Relaxed structures: Cd3HgSeTe3

In Cd3HgSeTe3, one Cd atom in 12 (site 3 of 3) was replaced by Ga, Ag or Bi. All runs used one cell of 32 atoms, in which the atoms and the lattice relaxed.

Cd3HgSeTe3 (P1), relaxed in r2SCAN:
32
Lattice="6.1841 -2.2897 7.7657 7.572 6.8659 -0.0117 -8.9615 2.2894 7.7886" pbc="T T T"
Cd 3.381 2.288 1.929
Te 6.17 6.865 2.424
Cd -0.753 2.288 3.992
Cd 6.819 4.576 3.981
Te 2.06 2.288 4.406
Te 9.633 4.576 4.394
Te 2.06 6.866 4.405
Cd 2.91 -0.001 5.821
Cd -4.663 2.289 5.832
Cd 2.91 4.577 5.821
Se 5.516 0 6.316
Se -2.056 2.29 6.327
Se 5.516 4.578 6.316
Hg 6.143 2.29 7.697
Hg -1.43 4.579 7.708
Hg 6.143 6.868 7.697
Te 1.357 -0.001 8.193
Te -6.216 2.289 8.205
Te 8.93 2.287 8.182
Te 1.357 4.577 8.193
Cd 1.992 2.288 9.706
Cd 9.565 4.576 9.694
Cd 1.992 6.866 9.706
Te 4.782 2.287 10.202
Te -2.791 4.577 10.213
Te 4.781 6.865 10.202
Cd -2.142 2.288 11.769
Cd 5.43 4.576 11.758
Te 0.672 2.288 12.183
Cd 1.521 4.577 13.598
Se 4.127 4.578 14.093
Hg 4.754 6.868 15.474

Cd3HgSeTe3 (P1), relaxed in PBEsol:
32
Lattice="6.1186 -2.2686 7.6903 7.4936 6.8 -0.0139 -8.8719 2.2683 7.7171" pbc="T T T"
Cd 3.35 2.267 1.915
Te 6.11 6.799 2.396
Cd 6.743 4.532 3.937
Cd -0.751 2.266 3.951
Te 2.034 2.266 4.365
Te 9.528 4.532 4.351
Te 2.033 6.8 4.365
Cd 2.875 -0.001 5.768
Cd -4.62 2.268 5.782
Cd 2.875 4.533 5.768
Se 5.46 -0.001 6.256
Se -2.035 2.268 6.269
Se 5.46 4.534 6.255
Hg 6.075 2.267 7.613
Hg -1.42 4.536 7.627
Hg 6.075 6.802 7.613
Te 1.343 -0.001 8.119
Te -6.152 2.268 8.133
Te 8.837 2.265 8.106
Te 1.342 4.533 8.119
Cd 1.973 2.267 9.618
Cd 9.468 4.532 9.605
Cd 1.972 6.801 9.618
Te 4.735 2.265 10.1
Te -2.761 4.533 10.113
Te 4.734 6.799 10.099
Cd 5.366 4.532 11.641
Cd -2.128 2.266 11.655
Te 0.657 2.266 12.068
Cd 1.498 4.533 13.472
Se 4.083 4.534 13.959
Hg 4.698 6.802 15.317

Cd3HgSeTe3 (P1), relaxed in r2SCAN+rVV10:
32
Lattice="6.145 -2.2753 7.7136 7.5269 6.8224 -0.014 -8.9103 2.2747 7.7406" pbc="T T T"
Cd 3.358 2.274 1.913
Te 6.132 6.821 2.407
Cd -0.75 2.273 3.969
Cd 6.777 4.547 3.955
Te 2.046 2.273 4.376
Te 9.573 4.547 4.362
Te 2.045 6.822 4.375
Cd 2.896 -0.001 5.781
Cd -4.632 2.274 5.794
Cd 2.895 4.548 5.781
Se 5.485 0 6.278
Se -2.043 2.275 6.292
Se 5.485 4.549 6.278
Hg 6.101 2.276 7.646
Hg 6.101 6.824 7.646
Hg -1.427 4.551 7.66
Te 1.346 -0.001 8.135
Te -6.182 2.274 8.148
Te 8.873 2.273 8.121
Te 1.345 4.548 8.135
Cd 1.976 2.274 9.64
Cd 9.503 4.547 9.626
Cd 1.975 6.822 9.639
Te 4.75 2.272 10.135
Te -2.778 4.547 10.148
Te 4.749 6.821 10.134
Cd -2.133 2.273 11.696
Cd 5.394 4.547 11.682
Te 0.663 2.273 12.103
Cd 1.513 4.548 13.508
Se 4.102 4.549 14.005
Hg 4.718 6.824 15.373

Cd3HgSeTe3 (started in P1), relaxed in HSE06:
{"group": "Cm", "cell": {"a": 15.16, "b": 4.576, "c": 7.907, "beta": 100.15}, "sites": [["Cd", "2a", 0.0025, 0.5, 0.4868], ["Cd", "2a", 0.2394, 0.5, 0.2502], ["Cd", "2a", 0.2536, 0, 0.7514], ["Hg", "2a", 0.0035, 0, 0.009], ["Se", "2a", 0.0612, 0.5, 0.1861], ["Te", "2a", 0.0637, 0, 0.6876], ["Te", "2a", 0.3118, 0, 0.4331], ["Te", "2a", 0.3142, 0.5, 0.9457]]}

Ga substituting for Cd (site 3 of 3) in Cd3HgSeTe3 (P1), 1 in 12, relaxed in r2SCAN:
32
Lattice="6.1697 -2.2971 7.7718 7.5453 6.897 -0.002 -8.9082 2.2868 7.7659" pbc="T T T"
Cd 3.444 2.271 1.957
Te 6.183 6.896 2.434
Cd -0.735 2.251 4.012
Cd 6.816 4.641 3.997
Te 2.101 6.875 4.372
Te 2.117 2.177 4.499
Te 9.668 4.716 4.486
Ga 2.867 -0.004 5.849
Cd -4.651 2.303 5.805
Cd 2.908 4.601 5.867
Se 5.277 -0.01 6.278
Se -2.045 2.327 6.315
Se 5.516 4.587 6.309
Hg 6.05 6.914 7.593
Hg 6.032 2.298 7.678
Hg -1.425 4.613 7.66
Te 1.427 -0.005 8.088
Te 8.866 2.243 8.219
Te -6.188 2.308 8.189
Te 1.382 4.619 8.249
Cd 9.586 4.565 9.642
Cd 2.053 2.29 9.691
Cd 2.082 6.944 9.701
Te -2.692 4.62 10.236
Te 4.859 6.887 10.204
Te 4.821 2.258 10.263
Cd 5.456 4.585 11.745
Cd -2.17 2.297 11.754
Te 0.659 2.307 12.155
Cd 1.526 4.575 13.631
Se 4.134 4.579 14.056
Hg 4.707 6.856 15.403

Ga substituting for Cd (site 3 of 3) in Cd3HgSeTe3 (P1), 1 in 12, relaxed in PBEsol:
32
Lattice="6.1239 -2.2685 7.6962 7.4844 6.8201 0.0045 -8.8294 2.2611 7.6813" pbc="T T T"
Cd 3.413 2.247 1.942
Te 6.135 6.82 2.41
Cd -0.731 2.231 3.964
Cd 6.759 4.585 3.957
Te 2.079 6.803 4.33
Te 2.086 2.174 4.443
Te 9.577 4.648 4.436
Cd -4.608 2.274 5.746
Ga 2.846 -0.001 5.786
Cd 2.886 4.553 5.804
Se 5.263 -0.003 6.23
Se -2.024 2.294 6.255
Se 5.472 4.543 6.254
Hg 6.036 6.834 7.538
Hg 6.008 2.272 7.6
Hg -1.401 4.553 7.586
Te 1.408 -0.001 8.025
Te 8.804 2.226 8.141
Te -6.135 2.282 8.103
Te 1.372 4.568 8.163
Cd 2.042 2.27 9.598
Cd 9.517 4.518 9.558
Cd 2.068 6.864 9.607
Te -2.668 4.564 10.125
Te 4.82 6.811 10.103
Te 4.785 2.241 10.152
Cd -2.137 2.27 11.636
Cd 5.416 4.536 11.63
Te 0.661 2.28 12.034
Cd 1.526 4.527 13.488
Se 4.111 4.526 13.925
Hg 4.688 6.791 15.246

Ga substituting for Cd (site 3 of 3) in Cd3HgSeTe3 (P1), 1 in 12, relaxed in HSE06:
32
Lattice="6.1767 -2.2997 7.7826 7.5433 6.8976 0.0042 -8.9085 2.297 7.7712" pbc="T T T"
Cd 3.44 2.272 1.958
Te 6.185 6.903 2.437
Cd -0.737 2.261 4.015
Cd 6.808 4.642 4.006
Te 2.096 6.882 4.383
Te 2.123 2.175 4.51
Te 9.669 4.715 4.501
Cd -4.654 2.309 5.813
Ga 2.878 -0.009 5.858
Cd 2.91 4.606 5.879
Se 5.294 -0.018 6.298
Se -2.041 2.337 6.329
Se 5.523 4.599 6.333
Hg 6.057 6.924 7.61
Hg 6.04 2.302 7.678
Hg -1.424 4.617 7.673
Te 1.434 -0.003 8.095
Te 8.868 2.247 8.235
Te -6.198 2.318 8.197
Te 1.376 4.624 8.259
Cd 2.062 2.297 9.703
Cd 9.591 4.566 9.665
Cd 2.078 6.951 9.714
Te -2.693 4.629 10.24
Te 4.858 6.891 10.213
Te 4.832 2.264 10.262
Cd -2.166 2.302 11.758
Cd 5.455 4.587 11.761
Te 0.665 2.312 12.168
Cd 1.527 4.579 13.65
Se 4.14 4.581 14.085
Hg 4.708 6.853 15.428

Ag substituting for Cd (site 3 of 3) in Cd3HgSeTe3 (P1), 1 in 12, relaxed in r2SCAN:
32
Lattice="6.1994 -2.2707 7.7908 7.5789 6.8254 0.0025 -8.9279 2.2458 7.762" pbc="T T T"
Cd 3.377 2.286 1.967
Te 6.182 6.817 2.435
Cd -0.713 2.278 3.982
Cd 6.854 4.536 4.003
Te 2.072 2.219 4.428
Te 9.64 4.592 4.444
Te 2.075 6.808 4.409
Ag 2.929 -0.006 5.817
Cd -4.629 2.257 5.833
Cd 2.93 4.504 5.807
Se 5.494 0.009 6.32
Se -2.029 2.244 6.319
Se 5.53 4.536 6.33
Hg 6.16 -2.187 7.715
Hg 6.182 2.23 7.676
Hg -1.411 4.523 7.685
Hg 6.217 6.79 7.745
Te 1.405 -0.015 8.139
Te -6.181 2.246 8.199
Te 8.959 2.286 8.215
Te 1.378 4.527 8.19
Cd 2.026 2.23 9.691
Cd 9.592 4.585 9.721
Cd 2.01 6.793 9.74
Te 4.813 2.272 10.197
Te -2.756 4.513 10.199
Te 4.806 6.809 10.219
Cd -2.096 2.252 11.794
Cd 5.457 4.533 11.787
Te 0.723 2.26 12.181
Cd 1.573 4.558 13.597
Se 4.173 4.55 14.122

Ag substituting for Cd (site 3 of 3) in Cd3HgSeTe3 (P1), 1 in 12, relaxed in PBEsol:
32
Lattice="6.1358 -2.2447 7.7194 7.4991 6.7523 0.0055 -8.8301 2.221 7.6862" pbc="T T T"
Cd 3.343 2.263 1.951
Te 6.121 6.743 2.413
Cd -0.7 2.252 3.94
Cd 6.787 4.487 3.966
Te 2.057 2.183 4.394
Te 9.545 4.557 4.412
Te 2.053 6.735 4.369
Ag 2.894 -0.005 5.77
Cd -4.581 2.233 5.778
Cd 2.899 4.455 5.751
Se 5.419 0.009 6.266
Se -2.001 2.221 6.26
Se 5.477 4.489 6.274
Hg 6.096 -2.172 7.636
Hg 6.117 2.21 7.606
Hg -1.389 4.476 7.614
Hg 6.151 6.723 7.663
Te 1.401 -0.015 8.055
Te -6.111 2.222 8.122
Te 8.867 2.264 8.142
Te 1.372 4.477 8.114
Cd 2.007 2.202 9.605
Cd 9.496 4.539 9.636
Cd 1.997 6.718 9.652
Te 4.766 2.249 10.103
Te -2.721 4.464 10.103
Te 4.764 6.739 10.122
Cd -2.077 2.228 11.687
Cd 5.402 4.488 11.675
Te 0.713 2.236 12.068
Cd 1.554 4.511 13.466
Se 4.133 4.502 13.994

Ag substituting for Cd (site 3 of 3) in Cd3HgSeTe3 (P1), 1 in 12, relaxed in HSE06:
32
Lattice="6.2091 -2.2868 7.7422 7.6012 6.8361 -0.0168 -8.9834 2.26 7.7461" pbc="T T T"
Cd 3.39 2.287 1.962
Te 6.194 6.832 2.4
Cd -0.728 2.285 3.969
Cd 6.866 4.548 3.968
Te 2.06 2.231 4.416
Te 9.657 4.584 4.414
Te 2.067 6.829 4.373
Ag 2.936 -0.006 5.793
Cd -4.668 2.269 5.824
Cd 2.919 4.527 5.778
Se 5.524 -0.009 6.275
Se -2.06 2.253 6.302
Se 5.527 4.537 6.292
Hg 6.182 2.222 7.621
Hg 6.171 -2.214 7.661
Hg -1.442 4.536 7.655
Hg 6.205 6.801 7.689
Te 1.368 -0.021 8.095
Te -6.237 2.259 8.184
Te 8.963 2.271 8.157
Te 1.347 4.545 8.154
Cd 2.022 2.238 9.628
Cd 9.612 4.58 9.642
Cd 1.997 6.816 9.7
Te 4.81 2.263 10.129
Te -2.793 4.528 10.157
Te 4.795 6.818 10.156
Cd -2.117 2.259 11.737
Cd 5.453 4.534 11.711
Te 0.704 2.255 12.113
Cd 1.545 4.555 13.534
Se 4.155 4.547 14.046

Bi substituting for Cd (site 3 of 3) in Cd3HgSeTe3 (P1), 1 in 12, relaxed in r2SCAN:
32
Lattice="6.2594 -2.3199 7.8118 7.6436 6.9489 0.0023 -9.027 2.3117 7.7976" pbc="T T T"
Cd 3.467 2.313 1.909
Te 6.265 6.955 2.448
Cd -0.869 2.326 3.988
Cd 6.765 4.637 3.988
Te 2 2.447 4.358
Te 9.639 4.503 4.375
Te 2.106 6.962 4.415
Bi 2.998 0.004 5.853
Cd -4.706 2.32 5.85
Cd 2.934 4.691 5.896
Se -2.092 2.348 6.343
Se 5.549 4.602 6.349
Se 5.829 -0.033 6.414
Hg 6.243 2.349 7.737
Hg -1.488 4.651 7.707
Hg 5.953 6.958 7.657
Hg -1.371 9.162 7.724
Te 1.362 4.636 8.246
Te 1.261 -0.001 8.293
Te -6.209 2.288 8.266
Te 9.07 2.324 8.261
Cd 2.096 2.345 9.718
Cd 2.108 6.92 9.738
Cd 9.739 4.626 9.755
Te 4.874 2.325 10.255
Te -2.784 4.607 10.28
Te 4.878 6.94 10.321
Cd -2.051 2.317 11.793
Cd 5.536 4.611 11.816
Te 0.762 2.305 12.21
Cd 1.591 4.575 13.69
Se 4.205 4.619 14.134

Bi substituting for Cd (site 3 of 3) in Cd3HgSeTe3 (P1), 1 in 12, relaxed in PBEsol:
32
Lattice="6.1968 -2.2891 7.7371 7.5747 6.8732 0.0011 -8.9413 2.2804 7.7266" pbc="T T T"
Cd 3.438 2.282 1.888
Te 6.207 6.879 2.419
Cd 6.702 4.587 3.949
Cd -0.857 2.294 3.956
Te 1.981 2.426 4.308
Te 9.542 4.445 4.318
Te 2.082 6.878 4.375
Bi 2.966 0.002 5.797
Cd -4.664 2.285 5.796
Cd 2.91 4.634 5.843
Se 5.781 -0.014 6.349
Se -2.072 2.314 6.292
Se 5.502 4.562 6.297
Hg -1.464 4.593 7.632
Hg 5.945 6.883 7.601
Hg 6.183 2.334 7.669
Te 1.239 0 8.235
Te -6.161 2.259 8.181
Te 8.977 2.301 8.18
Te 1.348 4.582 8.168
Cd 2.077 2.32 9.635
Cd 2.088 6.846 9.643
Cd 9.645 4.571 9.669
Te 4.829 2.299 10.16
Te -2.754 4.557 10.173
Te 4.832 6.862 10.218
Cd -2.035 2.29 11.67
Cd 5.478 4.562 11.705
Te 0.748 2.279 12.097
Cd 1.572 4.527 13.561
Se 4.164 4.569 14.007
Hg 4.83 6.783 15.383

Bi substituting for Cd (site 3 of 3) in Cd3HgSeTe3 (P1), 1 in 12, relaxed in r2SCAN+rVV10:
32
Lattice="6.22 -2.3048 7.7516 7.5987 6.9082 0.001 -8.973 2.2957 7.7396" pbc="T T T"
Cd 3.438 2.295 1.896
Te 6.229 6.919 2.42
Cd -0.869 2.31 3.961
Cd 6.711 4.616 3.955
Te 1.979 2.431 4.329
Te 9.565 4.475 4.344
Te 2.099 6.918 4.378
Bi 2.999 0.002 5.804
Cd -4.676 2.303 5.807
Cd 2.918 4.659 5.852
Se -2.078 2.339 6.305
Se 5.516 4.573 6.309
Se 5.821 -0.026 6.379
Hg 5.899 6.919 7.603
Hg 6.217 2.343 7.683
Hg -1.487 4.63 7.652
Hg -1.357 9.107 7.658
Te 1.233 -0.002 8.208
Te -6.17 2.265 8.206
Te 9.021 2.312 8.197
Te 1.344 4.609 8.181
Cd 2.082 2.321 9.624
Cd 9.68 4.612 9.667
Cd 2.093 6.871 9.674
Te 4.842 2.31 10.173
Te -2.773 4.578 10.205
Te 4.847 6.898 10.256
Cd -2.03 2.306 11.707
Cd 5.509 4.577 11.726
Te 0.765 2.288 12.11
Cd 1.582 4.547 13.578
Se 4.18 4.594 14.027

Bi substituting for Cd (site 3 of 3) in Cd3HgSeTe3 (P1), 1 in 12, relaxed in HSE06:
32
Lattice="6.2764 -2.3218 7.8254 7.6456 6.9467 0.015 -9.0228 2.318 7.7896" pbc="T T T"
Cd 3.474 2.308 1.92
Te 6.275 6.95 2.458
Cd -0.871 2.328 3.988
Cd 6.766 4.623 4.003
Te 2.002 2.434 4.37
Te 9.647 4.507 4.4
Te 2.11 6.964 4.424
Cd -4.704 2.324 5.85
Bi 2.998 -0.005 5.855
Cd 2.935 4.686 5.906
Se 5.83 -0.025 6.431
Se -2.082 2.348 6.354
Se 5.557 4.594 6.374
Hg 6.267 2.342 7.746
Hg -1.479 4.657 7.694
Hg 5.983 6.951 7.666
Te 1.288 0 8.294
Te -6.215 2.294 8.264
Te 9.083 2.32 8.287
Te 1.364 4.638 8.258
Cd 2.123 2.351 9.729
Cd 2.12 6.924 9.747
Cd 9.765 4.62 9.779
Te 4.903 2.33 10.265
Te -2.769 4.607 10.269
Te 4.894 6.945 10.323
Cd -2.036 2.319 11.796
Cd 5.552 4.622 11.832
Te 0.78 2.309 12.219
Cd 1.61 4.578 13.706
Se 4.23 4.636 14.165
Hg 4.908 6.866 15.549
